Relaxed structures: TaNb3AsP3

Films of TaNb3AsP3 with (010) faces were cut to different thicknesses. Each has the bulk's composition, and bare surfaces. Indices refer to the conventional cell of the ordered crystal (Cm). The in-plane lattice was held at the bulk's, and all atoms relaxed.

TaNb3AsP3 (Cm), relaxed in PBE:
{"group": "Cm", "cell": {"a": 11.985, "b": 3.365, "c": 6.779, "beta": 106.39}, "sites": [["As", "2a", 0.3309, 0, 0.9154], ["Nb", "2a", 0.0017, 0.5, 0.2544], ["Nb", "2a", 0.0026, 0.5, 0.7475], ["Nb", "2a", 0.2483, 0.5, 0.615], ["P", "2a", 0.0822, 0, 0.0418], ["P", "2a", 0.0829, 0, 0.5404], ["P", "2a", 0.3343, 0, 0.417], ["Ta", "2a", 0.2475, 0.5, 0.1338]]}

The (010) surface of TaNb3AsP3 (Cm), 5.0 Å film, relaxed in PBE:
24
Lattice="6.7793 0 0 -3.3814 11.4987 0 0 0 16.3669" pbc="T T F"
As -0.007 1.863 6.316
P 3.382 1.729 6.532
P 1.696 4.701 6.61
P 5.096 4.699 6.598
Nb 0.198 8.865 6.557
Ta 3.242 8.954 6.585
Nb -1.68 11.408 6.574
Nb 1.675 11.371 6.563
Nb 1.71 2.783 8.183
Ta 5.054 2.82 8.183
Nb 0.025 5.703 8.183
Nb 3.374 5.695 8.183
As -1.695 7.814 8.183
P 1.73 7.756 8.183
P -0.008 10.6 8.183
P 3.392 10.73 8.183
P 3.382 1.729 9.835
P 1.696 4.701 9.757
P 5.096 4.699 9.768
Nb 0.198 8.865 9.81
Ta 3.242 8.954 9.782
Nb -1.68 11.408 9.793
Nb 1.675 11.371 9.804
As -0.007 1.863 10.051

The (010) surface of TaNb3AsP3 (Cm), 6.7 Å film, relaxed in PBE:
32
Lattice="6.7793 0 0 -3.3814 11.4987 0 0 0 18.0503" pbc="T T F"
As 0.004 1.769 6.286
P 1.697 4.695 6.392
P 5.09 4.708 6.392
P 3.39 1.653 6.497
Nb 0.113 8.938 6.703
Ta 3.289 8.973 6.727
Nb -1.681 11.346 6.782
Nb 1.696 11.338 6.777
Nb 3.361 5.757 7.946
Nb 1.732 2.844 8.014
Ta 5.045 2.867 7.983
Nb 0.036 5.744 7.956
As -1.69 7.787 8.157
P 1.703 7.778 8.218
P 0.017 10.579 8.454
P 3.391 10.611 8.467
P 1.707 4.83 9.596
P 5.082 4.862 9.583
P 3.393 2.029 9.833
As 0 2.038 9.894
Nb 0.042 8.593 10.036
Nb 5.051 0.007 10.104
Ta 3.354 8.616 10.068
Nb -1.654 11.494 10.095
Nb 1.804 3.189 11.347
Ta 4.98 3.224 11.323
Nb 0.01 5.597 11.269
Nb 3.386 5.589 11.273
P 1.7 7.403 11.553
P 0.006 10.445 11.658
P 3.4 10.458 11.658
As -1.687 7.519 11.764

The (010) surface of TaNb3AsP3 (Cm), 8.4 Å film, relaxed in PBE:
40
Lattice="6.7793 0 0 -3.3814 11.4987 0 0 0 19.7336" pbc="T T F"
As 0 1.821 6.348
P 3.387 1.696 6.52
P 1.698 4.751 6.563
P 5.095 4.764 6.555
Nb 0.172 8.875 6.579
Ta 3.242 8.94 6.588
Nb 1.696 11.347 6.601
Nb -1.69 11.379 6.609
As -1.699 7.732 8.043
Nb 1.763 2.855 8.106
Ta 5.013 2.88 8.073
Nb 0.043 5.704 8.163
Nb 3.363 5.693 8.177
P 1.714 7.718 8.184
P 0.014 10.566 8.256
P 3.388 10.617 8.273
Nb 1.724 0.018 9.867
Nb 5.051 0.041 9.867
As -0.007 2.001 9.867
P 3.391 1.96 9.867
P 1.708 4.749 9.867
P 5.078 4.75 9.867
Nb 0.038 8.631 9.867
Ta 3.364 8.659 9.867
P 1.714 7.718 11.55
P 0.014 10.566 11.478
P 3.388 10.617 11.461
Nb 1.763 2.855 11.627
Nb 0.043 5.704 11.571
Nb 3.363 5.693 11.557
Ta 5.013 2.88 11.661
As -1.699 7.732 11.691
Ta 3.242 8.94 13.146
Nb 1.696 11.347 13.133
Nb -1.69 11.379 13.125
P 3.387 1.696 13.214
P 1.698 4.751 13.171
P 5.095 4.764 13.178
Nb 0.172 8.875 13.155
As 0 1.821 13.385
